Relaxed structures: VCoGe2

Superlattices of VCoGe2 and VCoSi2 were built with (100) interfaces. Each has n planes of Ge and then n of Si, and n was varied. Indices refer to the conventional cell of the ordered crystal (P4/nmm). Each stands free: its atoms and lattice relaxed, so the two kinds of layer share one in-plane lattice. The two pure crystals are given unstrained, in the same structure.

VCoGe2 (P4/nmm), relaxed in GAM (VASP):
{"group": "P4/nmm", "origin": 2, "cell": {"a": 3.646, "c": 7.87}, "sites": [["Co", "2a", 0.25, 0.75, 0], ["Ge", "2b", 0.25, 0.75, 0.5], ["Ge", "2c", 0.25, 0.25, 0.1964], ["V", "2c", 0.25, 0.25, 0.749]]}

VCoGe2 (P4/nmm), relaxed in HISS (our DFT code):
{"group": "P4/nmm", "origin": 2, "cell": {"a": 3.617, "c": 8.019}, "sites": [["Co", "2a", 0.25, 0.75, 0], ["Ge", "2b", 0.25, 0.75, 0.5], ["Ge", "2c", 0.25, 0.25, 0.1723], ["V", "2c", 0.25, 0.25, 0.7426]]}

VCoSiGe (Pmm2), 1 + 1 superlattice, relaxed in PBEsol (our DFT code):
{"group": "Pmm2", "cell": {"a": 3.561, "b": 3.561, "c": 7.965}, "sites": [["Co", "1a", 0, 0, 0.9932], ["Co", "1d", 0.5, 0.5, 0.9931], ["Ge", "1b", 0, 0.5, 0.1817], ["Ge", "1d", 0.5, 0.5, 0.503], ["Si", "1a", 0, 0, 0.5039], ["Si", "1c", 0.5, 0, 0.821], ["V", "1b", 0, 0.5, 0.7413], ["V", "1c", 0.5, 0, 0.2627]]}

VCoSiGe (Pmm2), 1 + 1 superlattice, relaxed in GAM (VASP):
{"group": "Pmm2", "cell": {"a": 3.545, "b": 3.554, "c": 7.697}, "sites": [["Co", "1a", 0, 0, 0.993], ["Co", "1d", 0.5, 0.5, 0.9927], ["Ge", "1b", 0, 0.5, 0.2007], ["Ge", "1d", 0.5, 0.5, 0.5045], ["Si", "1a", 0, 0, 0.5067], ["Si", "1c", 0.5, 0, 0.7984], ["V", "1b", 0, 0.5, 0.7466], ["V", "1c", 0.5, 0, 0.2574]]}

VCoSiGe (Pmm2), 1 + 1 superlattice, relaxed in HSE06 (our DFT code):
{"group": "Pmm2", "cell": {"a": 3.562, "b": 3.563, "c": 7.957}, "sites": [["Co", "1a", 0, 0, 0.9925], ["Co", "1d", 0.5, 0.5, 0.9924], ["Ge", "1b", 0, 0.5, 0.178], ["Ge", "1d", 0.5, 0.5, 0.5032], ["Si", "1a", 0, 0, 0.5038], ["Si", "1c", 0.5, 0, 0.8263], ["V", "1b", 0, 0.5, 0.7413], ["V", "1c", 0.5, 0, 0.2626]]}

VCoSiGe (Pmm2), 1 + 1 superlattice, relaxed in HISS (our DFT code):
{"group": "Pmm2", "cell": {"a": 3.552, "b": 3.552, "c": 7.907}, "sites": [["Co", "1a", 0, 0, 0.0078], ["Co", "1d", 0.5, 0.5, 0.0078], ["Ge", "1c", 0.5, 0, 0.8251], ["Ge", "1d", 0.5, 0.5, 0.4966], ["Si", "1a", 0, 0, 0.4963], ["Si", "1b", 0, 0.5, 0.1701], ["V", "1b", 0, 0.5, 0.7388], ["V", "1c", 0.5, 0, 0.2575]]}

VCoSiGe (P21/m), 2 + 2 superlattice, relaxed in PBEsol (our DFT code):
{"group": "P2_1/m", "cell": {"a": 7.136, "b": 3.558, "c": 7.958, "beta": 90.06}, "sites": [["Co", "2e", 0.1233, 0.25, 0.9988], ["Co", "2e", 0.373, 0.75, 0.9982], ["Ge", "2e", 0.3673, 0.75, 0.5005], ["Ge", "2e", 0.3745, 0.25, 0.1852], ["Si", "2e", 0.1171, 0.25, 0.4996], ["Si", "2e", 0.1241, 0.75, 0.8244], ["V", "2e", 0.116, 0.75, 0.2619], ["V", "2e", 0.3651, 0.25, 0.741]]}

VCoSiGe (P21/m), 2 + 2 superlattice, relaxed in GAM (VASP):
{"group": "P2_1/m", "cell": {"a": 7.112, "b": 3.546, "c": 7.708, "beta": 90.07}, "sites": [["Co", "2e", 0.1216, 0.25, 0.999], ["Co", "2e", 0.3713, 0.75, 0.9983], ["Ge", "2e", 0.3646, 0.75, 0.5004], ["Ge", "2e", 0.3739, 0.25, 0.2026], ["Si", "2e", 0.1146, 0.25, 0.4986], ["Si", "2e", 0.1231, 0.75, 0.8007], ["V", "2e", 0.1141, 0.75, 0.2567], ["V", "2e", 0.3625, 0.25, 0.746]]}

VCoSiGe (P21/m), 2 + 2 superlattice, relaxed in HSE06 (our DFT code):
{"group": "P2_1/m", "cell": {"a": 7.135, "b": 3.558, "c": 7.955, "beta": 90.05}, "sites": [["Co", "2e", 0.1227, 0.25, 0.9974], ["Co", "2e", 0.3723, 0.75, 0.997], ["Ge", "2e", 0.3675, 0.75, 0.5015], ["Ge", "2e", 0.3739, 0.25, 0.1802], ["Si", "2e", 0.117, 0.25, 0.5001], ["Si", "2e", 0.1234, 0.75, 0.8281], ["V", "2e", 0.1176, 0.75, 0.2624], ["V", "2e", 0.3663, 0.25, 0.741]]}

VCoSiGe (P21/m), 2 + 2 superlattice, relaxed in HISS (our DFT code):
{"group": "P2_1/m", "cell": {"a": 7.121, "b": 3.547, "c": 7.899, "beta": 90.02}, "sites": [["Co", "2e", 0.1226, 0.25, 0.997], ["Co", "2e", 0.3722, 0.75, 0.9962], ["Ge", "2e", 0.3675, 0.75, 0.5018], ["Ge", "2e", 0.3733, 0.25, 0.1764], ["Si", "2e", 0.1173, 0.25, 0.5003], ["Si", "2e", 0.123, 0.75, 0.8315], ["V", "2e", 0.1185, 0.75, 0.2605], ["V", "2e", 0.3675, 0.25, 0.7425]]}

VCoSi2 (P4/nmm), relaxed in PBEsol (our DFT code):
{"group": "P4/nmm", "origin": 2, "cell": {"a": 3.508, "c": 7.805}, "sites": [["Co", "2a", 0.25, 0.75, 0], ["Si", "2b", 0.25, 0.75, 0.5], ["Si", "2c", 0.25, 0.25, 0.1817], ["V", "2c", 0.25, 0.25, 0.7381]]}

VCoSi2 (P4/nmm), relaxed in GAM (VASP):
{"group": "P4/nmm", "origin": 2, "cell": {"a": 3.472, "c": 7.521}, "sites": [["Co", "2a", 0.25, 0.75, 0], ["Si", "2b", 0.25, 0.75, 0.5], ["Si", "2c", 0.25, 0.25, 0.2066], ["V", "2c", 0.25, 0.25, 0.7426]]}

VCoSi2 (P4/nmm), relaxed in HSE06 (our DFT code):
{"group": "P4/nmm", "origin": 2, "cell": {"a": 3.505, "c": 7.803}, "sites": [["Co", "2a", 0.25, 0.75, 0], ["Si", "2b", 0.25, 0.75, 0.5], ["Si", "2c", 0.25, 0.25, 0.1766], ["V", "2c", 0.25, 0.25, 0.7382]]}

VCoSi2 (P4/nmm), relaxed in HISS (our DFT code):
{"group": "P4/nmm", "origin": 2, "cell": {"a": 3.492, "c": 7.752}, "sites": [["Co", "2a", 0.25, 0.75, 0], ["Si", "2b", 0.25, 0.75, 0.5], ["Si", "2c", 0.25, 0.25, 0.1738], ["V", "2c", 0.25, 0.25, 0.7397]]}
